Relaxed structures: In4AlP2As3

In In4AlP2As3, every P atom was replaced by N or Sb. Each began in the structure of In4AlP2As3, and the atoms and the lattice relaxed within its symmetry.

In4AlSb2As3 (C2), relaxed in PBEsol (VASP):
{"group": "C2", "cell": {"a": 13.778, "b": 6.195, "c": 9.741, "beta": 134.8}, "sites": [["Al", "2a", 0, 0.9172, 0], ["As", "2b", 0, 0.202, 0.5], ["As", "4c", 0.0989, 0.7132, 0.904], ["In", "4c", 0.0884, 0.4515, 0.3876], ["In", "4c", 0.1981, 0.9655, 0.8058], ["Sb", "4c", 0.1926, 0.1852, 0.2837]]}
